Relaxed structures: Sr3CaSe4

In Sr3CaSe4, one Sr atom in 12 was replaced by Ag or Ba. All runs used one cell of 32 atoms, in which the atoms and the lattice relaxed.

Ag substituting for Sr in Sr3CaSe4 (Pm-3m), 1 in 12, spin-polarized, relaxed in PBEsol (GPAW):
32
Lattice="-8.6159 6.092 -0.0008 0.0007 6.0918 8.616 8.6158 6.0918 0.0007" pbc="T T T"
Ca -0.021 0.029 0.013
Sr -4.295 6.071 0.005
Ca -0.021 6.062 0.014
Sr 4.321 6.113 0.006
Se -4.238 3.046 0.062
Se -0.082 3.046 0.074
Ag -2.153 3.046 2.148
Sr 2.126 3.046 2.148
Se -2.154 5.976 2.146
Se -6.462 6.092 2.146
Se 2.154 6.092 2.147
Se 6.462 6.207 2.147
Sr -2.154 9.138 2.146
Sr 2.182 9.138 2.145
Se -0.069 3.046 4.231
Se 4.39 9.137 4.22
Ca -4.287 6.062 4.279
Sr -0.013 6.071 4.287
Ca 4.329 6.121 4.28
Se -4.306 9.137 4.298
Se 0 9.138 4.3
Sr -0.013 12.204 4.287
Sr 6.464 9.138 6.427
Se -2.154 6.092 6.454
Se 2.154 6.095 6.455
Sr -6.462 9.138 6.454
Sr -2.155 9.138 6.482
Sr 2.154 9.138 6.455
Se -2.154 12.183 6.454
Se 2.154 12.18 6.455
Se 4.308 9.138 8.609
Se -0.002 15.229 8.611

Ba substituting for Sr in Sr3CaSe4 (Pm-3m), 1 in 12, relaxed in PBEsol (GPAW):
{"group": "I4/mmm", "cell": {"a": 12.317, "c": 12.318}, "sites": [["Ba", "2a", 0, 0, 0], ["Ca", "8h", 0.2486, 0.2486, 0.5], ["Se", "4d", 0, 0.5, 0.25], ["Se", "4e", 0, 0, 0.2556], ["Se", "8f", 0.25, 0.25, 0.25], ["Se", "8i", 0, 0.2555, 0], ["Se", "8j", 0, 0.2499, 0.5], ["Sr", "2b", 0, 0, 0.5], ["Sr", "4c", 0, 0.5, 0], ["Sr", "16n", 0, 0.2508, 0.2507]]}
